Relaxed structures: BiAlO3

In BiAlO3, one Al atom in 8 was replaced by Cr, Pd or Ag. All runs used one cell of 40 atoms, in which the atoms and the lattice relaxed.

BiAlO3 (R3c), relaxed in r2SCANh:
{"group": "R3c", "cell": {"a": 5.36, "c": 13.344}, "sites": [["Al", "6a", 0, 0, 0.2783], ["Bi", "6a", 0, 0, 0.0012], ["O", "18b", 0.0116, 0.4728, 0.0413]]}

Cr substituting for Al in BiAlO3 (R3c), 1 in 8, spin-polarized, relaxed in HSE06:
{"group": "R3", "cell": {"a": 10.769, "c": 13.413}, "sites": [["Al", "3a", 0, 0, 0.2786], ["Al", "9b", 0.0005, 0.5001, 0.2781], ["Al", "9b", 0.1666, 0.3338, 0.1113], ["Bi", "3a", 0, 0, 0.0019], ["Bi", "3a", 0, 0, 0.5], ["Bi", "9b", 0.166, 0.8325, 0.3333], ["Bi", "9b", 0.1677, 0.8312, 0.8335], ["Cr", "3a", 0, 0, 0.7809], ["O", "9b", 0.0671, 0.8893, 0.7064], ["O", "9b", 0.0673, 0.6721, 0.2073], ["O", "9b", 0.0676, 0.3946, 0.7093], ["O", "9b", 0.0688, 0.1721, 0.2082], ["O", "9b", 0.1057, 0.6709, 0.7077], ["O", "9b", 0.1057, 0.4319, 0.209], ["O", "9b", 0.1606, 0.0975, 0.3749], ["O", "9b", 0.163, 0.0596, 0.8767]]}

Cr substituting for Al in BiAlO3 (R3c), 1 in 8, spin-polarized, relaxed in PBEsol:
{"group": "R3", "cell": {"a": 10.76, "c": 13.281}, "sites": [["Al", "3a", 0, 0, 0.2788], ["Al", "9b", 0.0003, 0.5001, 0.2786], ["Al", "9b", 0.1666, 0.3336, 0.1118], ["Bi", "3a", 0, 0, 0.0074], ["Bi", "3a", 0, 0, 0.5063], ["Bi", "9b", 0.0006, 0.5007, 0.0064], ["Bi", "9b", 0.1672, 0.8314, 0.8397], ["Cr", "3a", 0, 0, 0.7804], ["O", "9b", 0.0608, 0.8843, 0.7052], ["O", "9b", 0.0619, 0.671, 0.2048], ["O", "9b", 0.0621, 0.3892, 0.7073], ["O", "9b", 0.0639, 0.1717, 0.2058], ["O", "9b", 0.1101, 0.6704, 0.7049], ["O", "9b", 0.1108, 0.4375, 0.2074], ["O", "9b", 0.1614, 0.1024, 0.3726], ["O", "9b", 0.1635, 0.0538, 0.8741]]}

Cr substituting for Al in BiAlO3 (R3c), 1 in 8, spin-polarized, relaxed in r2SCAN:
{"group": "R3", "cell": {"a": 10.784, "c": 13.389}, "sites": [["Al", "3a", 0, 0, 0.2787], ["Al", "9b", 0.0005, 0.5002, 0.2782], ["Al", "9b", 0.1666, 0.3337, 0.1115], ["Bi", "3a", 0, 0, 0.0039], ["Bi", "3a", 0, 0, 0.5023], ["Bi", "9b", 0, 0.5006, 0.0023], ["Bi", "9b", 0.1676, 0.8313, 0.8358], ["Cr", "3a", 0, 0, 0.7806], ["O", "9b", 0.065, 0.8874, 0.7056], ["O", "9b", 0.0654, 0.6718, 0.2064], ["O", "9b", 0.0656, 0.3928, 0.7087], ["O", "9b", 0.0669, 0.1718, 0.2074], ["O", "9b", 0.1072, 0.6707, 0.7068], ["O", "9b", 0.1074, 0.4339, 0.2084], ["O", "9b", 0.161, 0.0992, 0.3741], ["O", "9b", 0.1636, 0.0578, 0.8759]]}

Cr substituting for Al in BiAlO3 (R3c), 1 in 8, spin-polarized, relaxed in r2SCANh:
{"group": "R3", "cell": {"a": 10.759, "c": 13.378}, "sites": [["Al", "3a", 0, 0, 0.2787], ["Al", "9b", 0.0005, 0.5002, 0.2781], ["Al", "9b", 0.1666, 0.3338, 0.1114], ["Bi", "3a", 0, 0, 0.0027], ["Bi", "3a", 0, 0, 0.5009], ["Bi", "9b", 0.1661, 0.8326, 0.3342], ["Bi", "9b", 0.1677, 0.8312, 0.8344], ["Cr", "3a", 0, 0, 0.7807], ["O", "9b", 0.0673, 0.8894, 0.706], ["O", "9b", 0.0674, 0.6721, 0.207], ["O", "9b", 0.0678, 0.3949, 0.7091], ["O", "9b", 0.0689, 0.172, 0.2079], ["O", "9b", 0.1054, 0.4317, 0.2088], ["O", "9b", 0.1054, 0.6709, 0.7074], ["O", "9b", 0.1607, 0.0973, 0.3746], ["O", "9b", 0.1633, 0.0599, 0.8764]]}

Pd substituting for Al in BiAlO3 (R3c), 1 in 8, spin-polarized, relaxed in HSE06:
40
Lattice="-5.3669 -3.1049 4.4474 -5.3522 3.0808 -4.4466 -0.0133 -6.3998 -4.5983" pbc="T T T"
Bi -5.338 -3.307 -8.998
Bi -2.766 -4.825 -6.821
Bi -5.401 -0.221 -6.75
O -5.234 -4.873 -6.267
O -4.107 -2.288 -6.256
O -6.869 -2.591 -6.175
Al -5.37 -3.274 -5.286
Bi -8.027 -1.689 -4.521
Bi -2.669 -1.736 -4.527
O -8.301 -6.394 -4.065
O -2.92 -6.46 -3.992
O -1.191 -4.266 -3.969
O -6.557 -4.119 -3.955
O -3.974 -3.842 -4.025
O -5.522 -1.697 -3.963
O -6.618 0.926 -3.967
O -9.295 -3.749 -3.94
O -3.849 0.612 -3.878
Al -8.048 -4.815 -3.066
Al -2.715 -4.846 -3.071
Al -5.361 -0.087 -3.025
Bi -5.356 -3.239 -2.309
Bi -7.986 1.494 -2.224
O -6.896 -5.756 -1.787
O -4.097 -5.299 -1.756
O -2.501 -3.204 -1.772
O -5.026 -7.917 -1.665
O -7.808 -3.281 -1.677
O -4.195 -0.927 -1.658
O -6.78 -0.625 -1.738
O -1.493 -0.491 -1.662
O -9.57 -1.077 -1.646
Al -5.366 -6.34 -0.834
Al -8.038 -1.656 -0.788
Al -2.679 -1.618 -0.784
Bi -5.365 -0.026 -0.022
O -5.735 -4.982 0.413
O -3.768 -2.53 0.519
O -6.668 -1.99 0.509
Pd -5.385 -3.15 1.496

Pd substituting for Al in BiAlO3 (R3c), 1 in 8, spin-polarized, relaxed in PBEsol:
40
Lattice="-5.3807 -3.1236 4.4126 -5.3763 3.1026 -4.4219 -0.016 -6.333 -4.4921" pbc="T T T"
Bi -5.39 -3.21 -8.802
Bi -8.02 -4.811 -6.616
Bi -2.767 -4.705 -6.618
Bi -5.435 -0.124 -6.577
O -5.243 -4.813 -6.203
O -4.128 -2.234 -6.207
O -6.914 -2.57 -6.131
Al -5.4 -3.203 -5.205
Bi -5.39 -6.308 -4.425
Bi -2.742 -1.663 -4.369
Bi -8.057 -1.648 -4.362
O -8.357 -6.33 -4.045
O -1.187 -4.281 -3.965
O -3.979 -3.796 -3.986
O -6.608 0.979 -3.992
O -2.993 -6.417 -3.906
O -6.578 -4.097 -3.919
O -9.313 -3.644 -3.871
O -5.547 -1.659 -3.946
O -3.83 0.58 -3.869
Al -8.076 -4.756 -2.99
Al -2.72 -4.772 -2.984
Al -5.382 -0.038 -2.979
Bi -5.381 -3.171 -2.178
O -6.911 -5.773 -1.786
O -2.47 -3.155 -1.8
O -6.837 -0.604 -1.771
O -4.139 -5.208 -1.679
O -9.639 -1.168 -1.689
O -4.941 -7.863 -1.61
O -7.78 -3.266 -1.644
O -4.238 -0.964 -1.648
O -1.536 -0.409 -1.648
Al -5.397 -6.304 -0.769
Al -8.068 -1.612 -0.758
Al -2.696 -1.591 -0.754
O -5.846 -4.984 0.472
O -3.733 -2.609 0.507
O -6.653 -1.918 0.518
Pd -5.398 -3.143 1.482

Pd substituting for Al in BiAlO3 (R3c), 1 in 8, spin-polarized, relaxed in r2SCAN:
40
Lattice="-5.3844 -3.1207 4.4425 -5.374 3.0976 -4.4461 -0.0147 -6.3765 -4.5559" pbc="T T T"
Bi -5.379 -3.257 -8.929
Bi -8.03 -4.862 -6.743
Bi -2.773 -4.778 -6.745
Bi -5.422 -0.17 -6.689
O -5.246 -4.851 -6.242
O -6.901 -2.584 -6.162
O -4.124 -2.265 -6.239
Al -5.394 -3.243 -5.256
Bi -5.392 -6.383 -4.541
Bi -8.059 -1.675 -4.461
Bi -2.704 -1.7 -4.469
O -8.343 -6.374 -4.056
O -2.955 -6.443 -3.954
O -1.193 -4.278 -3.97
O -3.986 -3.824 -4.007
O -5.545 -1.679 -3.957
O -6.627 0.955 -3.981
O -6.583 -4.111 -3.942
O -9.321 -3.714 -3.914
O -3.852 0.602 -3.88
Al -8.077 -4.796 -3.037
Al -2.722 -4.814 -3.034
Al -5.383 -0.062 -3.01
Bi -5.381 -3.211 -2.255
O -6.918 -5.766 -1.785
O -2.49 -3.191 -1.784
O -6.818 -0.614 -1.752
O -4.122 -5.271 -1.721
O -7.818 -3.275 -1.663
O -9.617 -1.121 -1.665
O -4.22 -0.943 -1.654
O -1.52 -0.462 -1.655
O -5.006 -7.9 -1.64
Al -5.393 -6.331 -0.808
Al -8.069 -1.634 -0.776
Al -2.691 -1.612 -0.773
O -5.79 -4.998 0.437
O -3.751 -2.565 0.511
O -6.683 -1.962 0.508
Pd -5.402 -3.154 1.487

Pd substituting for Al in BiAlO3 (R3c), 1 in 8, spin-polarized, relaxed in r2SCANh:
40
Lattice="-5.3604 -3.1018 4.43 -5.3498 3.08 -4.4325 -0.0133 -6.3934 -4.5804" pbc="T T T"
Bi -5.338 -3.305 -8.954
Bi -2.763 -4.822 -6.78
Bi -5.399 -0.215 -6.71
O -5.228 -4.865 -6.247
O -6.863 -2.585 -6.158
O -4.105 -2.282 -6.239
Al -5.366 -3.267 -5.266
Bi -8.025 -1.696 -4.489
Bi -2.671 -1.731 -4.493
O -8.296 -6.385 -4.058
O -2.919 -6.45 -3.98
O -1.191 -4.262 -3.965
O -3.97 -3.838 -4.016
O -5.518 -1.694 -3.952
O -6.606 0.931 -3.965
O -6.555 -4.113 -3.946
O -9.285 -3.742 -3.933
O -3.847 0.61 -3.868
Al -8.043 -4.811 -3.056
Al -2.711 -4.837 -3.059
Al -5.361 -0.085 -3.014
Bi -5.354 -3.235 -2.284
Bi -7.983 1.497 -2.201
O -6.887 -5.751 -1.79
O -4.096 -5.294 -1.752
O -2.496 -3.199 -1.776
O -5.017 -7.907 -1.667
O -7.799 -3.275 -1.676
O -4.194 -0.927 -1.654
O -6.779 -0.618 -1.743
O -1.501 -0.489 -1.663
O -9.561 -1.082 -1.645
Al -5.364 -6.337 -0.832
Al -8.03 -1.65 -0.788
Al -2.677 -1.619 -0.783
Bi -5.356 -0.021 -0.004
O -5.731 -4.981 0.408
O -3.754 -2.53 0.511
O -6.663 -1.978 0.497
Pd -5.379 -3.147 1.48

Ag substituting for Al in BiAlO3 (R3c), 1 in 8, spin-polarized, relaxed in HSE06:
{"group": "R3", "cell": {"a": 10.867, "c": 13.514}, "sites": [["Ag", "3a", 0, 0, 0.7774], ["Al", "3a", 0, 0, 0.2781], ["Al", "9b", 0.0013, 0.5002, 0.2771], ["Al", "9b", 0.1658, 0.3344, 0.1105], ["Bi", "3a", 0, 0, 0.002], ["Bi", "3a", 0, 0, 0.4981], ["Bi", "9b", 0.0032, 0.5032, 0.9985], ["Bi", "9b", 0.1675, 0.8254, 0.8328], ["O", "9b", 0.0001, 0.7749, 0.0393], ["O", "9b", 0.0608, 0.8702, 0.7053], ["O", "9b", 0.0638, 0.3889, 0.7128], ["O", "9b", 0.0648, 0.6705, 0.2046], ["O", "9b", 0.0707, 0.1715, 0.2079], ["O", "9b", 0.1106, 0.4341, 0.212], ["O", "9b", 0.1602, 0.0936, 0.3747], ["O", "9b", 0.1661, 0.0478, 0.8823]]}

Ag substituting for Al in BiAlO3 (R3c), 1 in 8, spin-polarized, relaxed in PBEsol:
{"group": "R3", "cell": {"a": 10.863, "c": 13.359}, "sites": [["Ag", "3a", 0, 0, 0.7751], ["Al", "3a", 0, 0, 0.2773], ["Al", "9b", 0.0006, 0.5008, 0.2778], ["Al", "9b", 0.1663, 0.3339, 0.1115], ["Bi", "3a", 0, 0, 0.0063], ["Bi", "3a", 0, 0, 0.504], ["Bi", "9b", 0.0074, 0.5019, 0.006], ["Bi", "9b", 0.1649, 0.8242, 0.8395], ["O", "9b", 0.0004, 0.7266, 0.5323], ["O", "9b", 0.0022, 0.7801, 0.0337], ["O", "9b", 0.0536, 0.8609, 0.7057], ["O", "9b", 0.0588, 0.3828, 0.7122], ["O", "9b", 0.07, 0.1718, 0.2049], ["O", "9b", 0.1163, 0.439, 0.2126], ["O", "9b", 0.1611, 0.0939, 0.372], ["O", "9b", 0.1672, 0.0398, 0.8805]]}

Ag substituting for Al in BiAlO3 (R3c), 1 in 8, spin-polarized, relaxed in r2SCAN:
{"group": "R3", "cell": {"a": 10.884, "c": 13.472}, "sites": [["Ag", "3a", 0, 0, 0.7759], ["Al", "3a", 0, 0, 0.2779], ["Al", "9b", 0.0011, 0.5011, 0.277], ["Al", "9b", 0.1663, 0.3342, 0.111], ["Bi", "3a", 0, 0, 0.0038], ["Bi", "3a", 0, 0, 0.5006], ["Bi", "9b", 0.0048, 0.5016, 0.0017], ["Bi", "9b", 0.1664, 0.8253, 0.8355], ["O", "9b", 0.001, 0.7773, 0.0371], ["O", "9b", 0.0583, 0.866, 0.705], ["O", "9b", 0.0615, 0.3868, 0.7127], ["O", "9b", 0.0627, 0.6691, 0.2022], ["O", "9b", 0.0702, 0.1715, 0.207], ["O", "9b", 0.1125, 0.436, 0.2123], ["O", "9b", 0.1606, 0.0934, 0.3739], ["O", "9b", 0.1672, 0.0451, 0.8815]]}

Ag substituting for Al in BiAlO3 (R3c), 1 in 8, spin-polarized, relaxed in r2SCANh:
{"group": "R3", "cell": {"a": 10.855, "c": 13.462}, "sites": [["Ag", "3a", 0, 0, 0.7765], ["Al", "3a", 0, 0, 0.2781], ["Al", "9b", 0.0011, 0.5004, 0.2771], ["Al", "9b", 0.166, 0.3342, 0.1107], ["Bi", "3a", 0, 0, 0.0029], ["Bi", "3a", 0, 0, 0.4993], ["Bi", "9b", 0.0035, 0.5027, 0.9999], ["Bi", "9b", 0.1674, 0.8257, 0.8341], ["O", "9b", 0.0003, 0.7753, 0.0384], ["O", "9b", 0.0606, 0.8693, 0.705], ["O", "9b", 0.0638, 0.389, 0.7127], ["O", "9b", 0.0644, 0.67, 0.2037], ["O", "9b", 0.071, 0.1715, 0.2076], ["O", "9b", 0.1107, 0.4341, 0.2121], ["O", "9b", 0.1604, 0.0932, 0.3745], ["O", "9b", 0.1665, 0.0475, 0.8817]]}
